Relaxed structures: Ca2Pd3AuGa4

In Ca2Pd3AuGa4, one Ga atom in 12 (site 2 of 3) was replaced by Al, Zn or Sn. All runs used one cell of 30 atoms, in which the atoms and the lattice relaxed.

Ca2Pd3AuGa4 (C222), relaxed in PBEsol (doubtful: the k-mesh, or the interpolation on it, may be too coarse):
{"group": "C222", "cell": {"a": 6.055, "b": 6.079, "c": 10.248}, "sites": [["Au", "2b", 0, 0.5, 0], ["Ca", "4k", 0.25, 0.25, 0.2498], ["Ga", "2c", 0, 0.5, 0.5], ["Ga", "2d", 0, 0, 0.5], ["Ga", "4k", 0.25, 0.25, 0.8671], ["Pd", "2a", 0, 0, 0], ["Pd", "4k", 0.25, 0.25, 0.6288]]}

Ca2Pd3AuGa4 (C222), relaxed in r2SCAN (doubtful: it relaxed to a cell whose proportions differ from the given one's by over 8%):
{"group": "C222", "cell": {"a": 6.173, "b": 6.359, "c": 9.83}, "sites": [["Au", "2b", 0, 0.5, 0], ["Ca", "4k", 0.25, 0.25, 0.2481], ["Ga", "2c", 0, 0.5, 0.5], ["Ga", "2d", 0, 0, 0.5], ["Ga", "4k", 0.25, 0.25, 0.8715], ["Pd", "2a", 0, 0, 0], ["Pd", "4k", 0.25, 0.25, 0.6233]]}

Al substituting for Ga (site 2 of 3) in Ca2Pd3AuGa4 (C222), 1 in 12, relaxed in PBEsol:
{"group": "C222", "cell": {"a": 6.026, "b": 18.953, "c": 9.93}, "sites": [["Al", "2d", 0, 0, 0.5], ["Au", "2b", 0, 0.5, 0], ["Au", "4g", 0, 0.1747, 0], ["Ca", "4k", 0.25, 0.25, 0.7398], ["Ca", "8l", 0.2499, 0.0829, 0.2413], ["Ga", "2c", 0, 0.5, 0.5], ["Ga", "4h", 0, 0.1576, 0.5], ["Ga", "4h", 0, 0.3419, 0.5], ["Ga", "4k", 0.25, 0.25, 0.1499], ["Ga", "8l", 0.2487, 0.0876, 0.8799], ["Pd", "2a", 0, 0, 0], ["Pd", "4g", 0, 0.3265, 0], ["Pd", "4k", 0.25, 0.25, 0.3969], ["Pd", "8l", 0.2487, 0.0785, 0.6355]]}

Al substituting for Ga (site 2 of 3) in Ca2Pd3AuGa4 (C222), 1 in 12, relaxed in r2SCAN (doubtful: this method may have relaxed the cell to another structure than the given one):
{"group": "C222", "cell": {"a": 6.109, "b": 19.079, "c": 9.912}, "sites": [["Al", "2d", 0, 0, 0.5], ["Au", "2b", 0, 0.5, 0], ["Au", "4g", 0, 0.1732, 0], ["Ca", "4k", 0.25, 0.25, 0.7423], ["Ca", "8l", 0.2498, 0.417, 0.2426], ["Ga", "2c", 0, 0.5, 0.5], ["Ga", "4h", 0, 0.1592, 0.5], ["Ga", "4h", 0, 0.3401, 0.5], ["Ga", "4k", 0.25, 0.25, 0.1451], ["Ga", "8l", 0.2486, 0.0866, 0.8788], ["Pd", "2a", 0, 0, 0], ["Pd", "4g", 0, 0.3279, 0], ["Pd", "4k", 0.25, 0.25, 0.3932], ["Pd", "8l", 0.2487, 0.0795, 0.6326]]}

Zn substituting for Ga (site 2 of 3) in Ca2Pd3AuGa4 (C222), 1 in 12, relaxed in PBEsol:
{"group": "C222", "cell": {"a": 6.083, "b": 18.379, "c": 10.128}, "sites": [["Au", "2b", 0, 0.5, 0], ["Au", "4g", 0, 0.1672, 0], ["Ca", "4k", 0.25, 0.25, 0.7496], ["Ca", "8l", 0.25, 0.4168, 0.2495], ["Ga", "2c", 0, 0.5, 0.5], ["Ga", "4h", 0, 0.1648, 0.5], ["Ga", "4h", 0, 0.3336, 0.5], ["Ga", "4k", 0.25, 0.25, 0.1335], ["Ga", "8l", 0.2496, 0.0836, 0.8687], ["Pd", "2a", 0, 0, 0], ["Pd", "4g", 0, 0.3329, 0], ["Pd", "4k", 0.25, 0.25, 0.3742], ["Pd", "8l", 0.2471, 0.4165, 0.6287], ["Zn", "2d", 0, 0, 0.5]]}

Zn substituting for Ga (site 2 of 3) in Ca2Pd3AuGa4 (C222), 1 in 12, relaxed in r2SCAN (doubtful: this method may have relaxed the cell to another structure than the given one):
{"group": "C222", "cell": {"a": 6.171, "b": 18.818, "c": 9.95}, "sites": [["Au", "2b", 0, 0.5, 0], ["Au", "4g", 0, 0.168, 0], ["Ca", "4k", 0.25, 0.25, 0.7497], ["Ca", "8l", 0.2498, 0.4169, 0.2481], ["Ga", "2c", 0, 0.5, 0.5], ["Ga", "4h", 0, 0.1641, 0.5], ["Ga", "4h", 0, 0.3342, 0.5], ["Ga", "4k", 0.25, 0.25, 0.1326], ["Ga", "8l", 0.2492, 0.0839, 0.872], ["Pd", "2a", 0, 0, 0], ["Pd", "4g", 0, 0.3324, 0], ["Pd", "4k", 0.25, 0.25, 0.3786], ["Pd", "8l", 0.247, 0.4168, 0.6268], ["Zn", "2d", 0, 0, 0.5]]}

Sn substituting for Ga (site 2 of 3) in Ca2Pd3AuGa4 (C222), 1 in 12, relaxed in PBEsol (doubtful: the k-mesh, or the interpolation on it, may be too coarse):
{"group": "C222", "cell": {"a": 5.938, "b": 17.794, "c": 10.791}, "sites": [["Au", "2b", 0, 0.5, 0], ["Au", "4g", 0, 0.1661, 0], ["Ca", "4k", 0.25, 0.25, 0.7502], ["Ca", "8l", 0.2492, 0.084, 0.2506], ["Ga", "2c", 0, 0.5, 0.5], ["Ga", "4h", 0, 0.1697, 0.5], ["Ga", "4h", 0, 0.3299, 0.5], ["Ga", "4k", 0.25, 0.25, 0.1328], ["Ga", "8l", 0.2498, 0.4171, 0.8646], ["Pd", "2a", 0, 0, 0], ["Pd", "4g", 0, 0.3339, 0], ["Pd", "4k", 0.25, 0.25, 0.3612], ["Pd", "8l", 0.2386, 0.4119, 0.6367], ["Sn", "2d", 0, 0, 0.5]]}
